Relaxed structures: Hf3ZrN4

One point defect at a time was put into Hf3ZrN4: N vacancy (site 3 of 4); Zr vacancy; Hf vacancy (site 1 of 3). The perfect cell has 32 atoms. Its lattice was held, and the atoms relaxed.

Hf3ZrN4 (R3m), relaxed in r2SCAN (VASP):
{"group": "R3m", "cell": {"a": 3.466, "c": 33.977}, "sites": [["Hf", "3a", 0, 0, 0.2493], ["Hf", "3a", 0, 0, 0.5], ["Hf", "3a", 0, 0, 0.7505], ["N", "3a", 0, 0, 0.064], ["N", "3a", 0, 0, 0.3108], ["N", "3a", 0, 0, 0.5623], ["N", "3a", 0, 0, 0.8129], ["Zr", "3a", 0, 0, 0.0001]]}

Hf3ZrN4 (R3m), relaxed in PBEsol (VASP):
{"group": "R3m", "cell": {"a": 3.448, "c": 33.809}, "sites": [["Hf", "3a", 0, 0, 0.2496], ["Hf", "3a", 0, 0, 0.5], ["Hf", "3a", 0, 0, 0.7506], ["N", "3a", 0, 0, 0.1871], ["N", "3a", 0, 0, 0.4376], ["N", "3a", 0, 0, 0.6889], ["N", "3a", 0, 0, 0.9362], ["Zr", "3a", 0, 0, 0]]}

A neutral N vacancy (site 3 of 4) in Hf3ZrN4 (R3m), 32-atom cell, relaxed in r2SCAN (VASP):
{"group": "R3m", "cell": {"a": 6.931, "c": 33.977}, "sites": [["Hf", "3a", 0, 0, 0.2505], ["Hf", "3a", 0, 0, 0.7525], ["Hf", "3a", 0, 0, 0.9994], ["Hf", "9b", 0.0005, 0.5003, 0.2517], ["Hf", "9b", 0.0096, 0.5048, 0.9991], ["Hf", "9b", 0.1675, 0.3351, 0.0821], ["N", "3a", 0, 0, 0.1889], ["N", "3a", 0, 0, 0.4368], ["N", "3a", 0, 0, 0.9368], ["N", "9b", 0.0002, 0.5001, 0.9366], ["N", "9b", 0.0019, 0.501, 0.1898], ["N", "9b", 0.0034, 0.5017, 0.6871], ["N", "9b", 0.1689, 0.3378, 0.7695], ["Zr", "3a", 0, 0, 0.5001], ["Zr", "9b", 0.0023, 0.5012, 0.5]]}

A neutral N vacancy (site 3 of 4) in Hf3ZrN4 (R3m), 32-atom cell, relaxed in PBEsol (VASP):
{"group": "R3m", "cell": {"a": 6.896, "c": 33.809}, "sites": [["Hf", "3a", 0, 0, 0.2497], ["Hf", "3a", 0, 0, 0.5007], ["Hf", "3a", 0, 0, 0.7476], ["Hf", "9b", 0.0018, 0.5009, 0.7512], ["Hf", "9b", 0.1672, 0.3344, 0.5818], ["Hf", "9b", 0.1701, 0.3402, 0.8341], ["N", "3a", 0, 0, 0.0629], ["N", "3a", 0, 0, 0.3114], ["N", "3a", 0, 0, 0.5633], ["N", "9b", 0.0041, 0.5021, 0.0638], ["N", "9b", 0.1671, 0.3343, 0.8963], ["N", "9b", 0.1673, 0.3347, 0.6438], ["N", "9b", 0.1679, 0.3357, 0.1464], ["Zr", "3a", 0, 0, 0.9997], ["Zr", "9b", 0.1678, 0.3356, 0.3333]]}

A neutral Zr vacancy in Hf3ZrN4 (R3m), 32-atom cell, relaxed in r2SCAN (VASP):
{"group": "R3m", "cell": {"a": 6.931, "c": 33.977}, "sites": [["Hf", "3a", 0, 0, 0.2498], ["Hf", "3a", 0, 0, 0.4994], ["Hf", "3a", 0, 0, 0.7507], ["Hf", "9b", 0.0015, 0.5007, 0.4997], ["Hf", "9b", 0.1685, 0.3369, 0.0833], ["Hf", "9b", 0.1702, 0.3404, 0.5821], ["N", "3a", 0, 0, 0.1867], ["N", "3a", 0, 0, 0.4384], ["N", "3a", 0, 0, 0.6877], ["N", "3a", 0, 0, 0.9322], ["N", "9b", 0.0047, 0.5023, 0.1869], ["N", "9b", 0.1688, 0.3376, 0.7702], ["N", "9b", 0.17, 0.34, 0.2706], ["N", "9b", 0.176, 0.352, 0.0238], ["Zr", "9b", 0.0106, 0.5053, 0.0018]]}

A neutral Zr vacancy in Hf3ZrN4 (R3m), 32-atom cell, relaxed in PBEsol (VASP):
{"group": "R3m", "cell": {"a": 6.896, "c": 33.809}, "sites": [["Hf", "3a", 0, 0, 0.2495], ["Hf", "3a", 0, 0, 0.5004], ["Hf", "3a", 0, 0, 0.7501], ["Hf", "9b", 0.0026, 0.5013, 0.2501], ["Hf", "9b", 0.0058, 0.5029, 0.751], ["Hf", "9b", 0.1672, 0.3343, 0.8337], ["N", "3a", 0, 0, 0.0677], ["N", "3a", 0, 0, 0.3123], ["N", "3a", 0, 0, 0.5618], ["N", "3a", 0, 0, 0.813], ["N", "9b", 0.0027, 0.5013, 0.563], ["N", "9b", 0.0044, 0.5022, 0.0627], ["N", "9b", 0.0187, 0.5094, 0.3098], ["N", "9b", 0.1682, 0.3365, 0.1463], ["Zr", "9b", 0.1712, 0.3424, 0.3317]]}

A neutral Hf vacancy (site 1 of 3) in Hf3ZrN4 (R3m), 32-atom cell, relaxed in r2SCAN (VASP):
{"group": "R3m", "cell": {"a": 6.931, "c": 33.977}, "sites": [["Hf", "3a", 0, 0, 0.2494], ["Hf", "3a", 0, 0, 0.5013], ["Hf", "9b", 0.0048, 0.5024, 0.2491], ["Hf", "9b", 0.0052, 0.5026, 0.7526], ["Hf", "9b", 0.1691, 0.3381, 0.8323], ["N", "3a", 0, 0, 0.1881], ["N", "3a", 0, 0, 0.4376], ["N", "3a", 0, 0, 0.683], ["N", "3a", 0, 0, 0.9345], ["N", "9b", 0.0053, 0.5027, 0.936], ["N", "9b", 0.1679, 0.3358, 0.0242], ["N", "9b", 0.1703, 0.3407, 0.5195], ["N", "9b", 0.1781, 0.3562, 0.7724], ["Zr", "3a", 0, 0, 0.9984], ["Zr", "9b", 0.1699, 0.3398, 0.333]]}

A neutral Hf vacancy (site 1 of 3) in Hf3ZrN4 (R3m), 32-atom cell, relaxed in PBEsol (VASP):
{"group": "R3m", "cell": {"a": 6.896, "c": 33.809}, "sites": [["Hf", "3a", 0, 0, 0.4993], ["Hf", "3a", 0, 0, 0.7506], ["Hf", "9b", 0.0035, 0.5018, 0.5009], ["Hf", "9b", 0.1679, 0.3359, 0.0842], ["Hf", "9b", 0.1698, 0.3395, 0.5811], ["N", "3a", 0, 0, 0.0645], ["N", "3a", 0, 0, 0.3173], ["N", "3a", 0, 0, 0.5626], ["N", "3a", 0, 0, 0.8121], ["N", "9b", 0.0021, 0.501, 0.3098], ["N", "9b", 0.0045, 0.5022, 0.8136], ["N", "9b", 0.0211, 0.5106, 0.5608], ["N", "9b", 0.1684, 0.3367, 0.3971], ["Zr", "3a", 0, 0, 0.0006], ["Zr", "9b", 0.0051, 0.5026, 0.0004]]}
